Rh3PtB4 (C222)

Rh3PtB4 was built from PtB (I4/mmm) by replacing 75% of the Pt by Rh in an ordered pattern.

Method
We optimised the atoms and lattice with plane-wave r2SCAN in our DFT code, keeping the symmetry. We then ran RPA@r2SCAN (VASP) on the result. For comparison we relaxed it with PBEsol (our DFT code) and the machine-learned potential PET-OMat-S.

Computing times, on virtual CPUs of a shared Intel Xeon server
Method | k-points | One run
r2SCAN (our DFT code) | 9×9×7 | 5.3 min on 1 CPU
PBEsol (our DFT code) | 9×9×7 | 2.7 min on 1 CPU
r2SCAN+SOC (our DFT code) | 9×9×7 | 10 min on 2 CPUs
RPA@r2SCAN (VASP) | n/a | not given
PET-OMat-S | n/a | under 1 s on 1 CPU
One run is the wall time to compute the 8-atom cell from scratch, at fixed geometry with those k-points, plus any analysis of its bands, orbitals and charges, which differs between methods. The RPA's time for a cell covers about twenty starts of its program, on the primitive cell and several k-meshes, which count as one run.

A machine-learned potential finds that this structure, once disturbed, distorts and gains at least 182 meV per atom. The RPA's numerical error is about 5 meV per atom in a crystal with a clear gap and 15 in one without, or at times three times that, so it doesn't resolve smaller differences. The density of states is a broadened average over interpolated bands, and can be 20% or more from the value at the Fermi level itself.

Structure
The crystal is orthorhombic (C222). Its primitive cell in POSCAR format:
Rh3PtB4
1.0
-1.9029 1.9029 3.627
1.9029 -1.9029 3.627
3.8033 3.8033 0
B Rh Pt
4 3 1
Direct
0.1201 0.1221 0.0049
0.6221 0.6201 0.4951
0.8799 0.8779 0.0049
0.3779 0.3799 0.4951
0.5 0 0.25
0 0.5 0.75
0 0.5 0.25
0.5 0 0.75

Properties
Property | r2SCAN | PBEsol | RPA@r2SCAN | PET-OMat-S
Formation energy (eV/atom) | −0.013 | 0.062 | 0.119 | −0.008
Volume per atom (Å³) | 13.12 | 12.93 | n/a | 13.21
Density of states within 0.4 eV of E_F (states/eV per atom) | 0.58 | 0.61 | n/a | n/a

It has no band gap in r2SCAN, and the states at the Fermi level are mainly Rh d and B p.

Stability
At 0 K, r2SCAN finds it unstable, with imaginary vibration at the zone centre (down to 138i cm⁻¹).